Computed properties of Na2Li2Ta3NbTe8 (Cm)

Na2Li2Ta3NbTe8 was modelled from NaLiNb2Se4 (P-3m1) by replacing Se by Te, then replacing 75% of the Nb by Ta in an ordered pattern.

Method
r2SCAN: meta-GGA DFT (VASP), gave the structure
PBEsol: plane-wave DFT (VASP), relaxed for itself
PET-MAD-S 1.6: machine-learned potential, relaxed for itself

Computing times, on virtual CPUs of a shared AMD EPYC server
Method | k-points | One run
r2SCAN (VASP) | 6×6×6 | not given
r2SCAN (GPAW) | 6×6×6 | 43 min on 8 CPUs
PBEsol (VASP) | 6×6×6 | not given
PET-MAD-S 1.6 | n/a | under 1 s on 1 CPU
One run is the wall time to compute the 16-atom cell from scratch, at fixed geometry with those k-points, plus any analysis of its bands, orbitals and charges, which differs between methods.

Spin-orbit coupling is left out of the properties listed below, though the crystal holds Te.

Structure
data_Na2Li2Ta3NbTe8
_symmetry_space_group_name_H-M 'Cm'
_symmetry_Int_Tables_number 8
_cell_length_a 31.508
_cell_length_b 3.794
_cell_length_c 6.57
_cell_angle_alpha 90
_cell_angle_beta 102.02
_cell_angle_gamma 90
loop_
_atom_site_label
_atom_site_fract_x
_atom_site_fract_y
_atom_site_fract_z
Li1 0.2506 0 0.2508
Li2 0.7499 0 0.7525
Na1 0.9999 0 0.9987
Na2 0.4999 0 0.4991
Te1 0.0735 0 0.7407
Te2 0.5739 0 0.2397
Te3 0.9261 0 0.2592
Te4 0.4261 0 0.7593
Te5 0.1885 0 0.8561
Te6 0.6881 0 0.3538
Te7 0.8119 0 0.1452
Te8 0.3118 0 0.6453
Ta1 0.1309 0 0.1292
Nb1 0.6309 0 0.6324
Ta2 0.369 0 0.3691
Ta3 0.869 0 0.8687

Stability
At 0 K, PET-MAD-S 1.6 finds no imaginary vibration in a supercell of 64 atoms.

Properties
Band gap (eV): r2SCAN gives 0.63, PBEsol gives 0.46
Formation energy (eV/atom): r2SCAN gives −0.673, PBEsol gives −0.580, PET-MAD-S 1.6 gives −0.695
Volume per atom (Å³): r2SCAN gives 24.01, PBEsol gives 23.30, PET-MAD-S 1.6 gives 24.11
Bulk modulus (GPa): PET-MAD-S 1.6 gives 50

In r2SCAN the gap is indirect; the valence edge is mainly Ta d and Nb d; the conduction edge is mainly Ta d and Nb d.